Relaxed structures: Tl2AsBi

In Tl2AsBi, every Tl atom was replaced by Al, Ga or Au. Each began in the structure of Tl2AsBi, and the atoms and the lattice relaxed within its symmetry.

Al2AsBi (I-42d), relaxed in r2SCAN (VASP):
{"group": "I-42d", "cell": {"a": 6.02, "c": 11.948}, "sites": [["Al", "8d", 0.2151, 0.75, 0.625], ["As", "4b", 0, 0, 0.5], ["Bi", "4a", 0, 0, 0]]}

Al2AsBi (I-42d), relaxed in PBEsol (GPAW):
{"group": "I-42d", "cell": {"a": 6.018, "c": 11.94}, "sites": [["Al", "8d", 0.2152, 0.75, 0.625], ["As", "4b", 0, 0, 0.5], ["Bi", "4a", 0, 0, 0]]}

Ga2AsBi (I-42d), relaxed in PBEsol (GPAW):
{"group": "I-42d", "cell": {"a": 6.014, "c": 11.928}, "sites": [["As", "4b", 0, 0, 0.5], ["Bi", "4a", 0, 0, 0], ["Ga", "8d", 0.2168, 0.25, 0.625]]}

Au2AsBi (I-42d), unstable to distortion according to a learned potential, relaxed in PBEsol (GPAW):
{"group": "I-42d", "cell": {"a": 4.906, "c": 16.126}, "sites": [["As", "4b", 0, 0, 0.5], ["Au", "8d", 0.1662, 0.25, 0.625], ["Bi", "4a", 0, 0, 0]]}

Au2AsBi (I-42d), held on the lattice of Tl2AsBi, relaxed in r2SCAN (VASP):
{"group": "I-42d", "cell": {"a": 6.607, "c": 13.057}, "sites": [["As", "4b", 0, 0, 0.5], ["Au", "8d", 0.1919, 0.75, 0.625], ["Bi", "4a", 0, 0, 0]]}

Au2AsBi (I-42d), held on the lattice of Tl2AsBi, relaxed in PBEsol (GPAW):
{"group": "I-42d", "cell": {"a": 6.547, "c": 12.935}, "sites": [["As", "4b", 0, 0, 0.5], ["Au", "8d", 0.1988, 0.75, 0.625], ["Bi", "4a", 0, 0, 0]]}
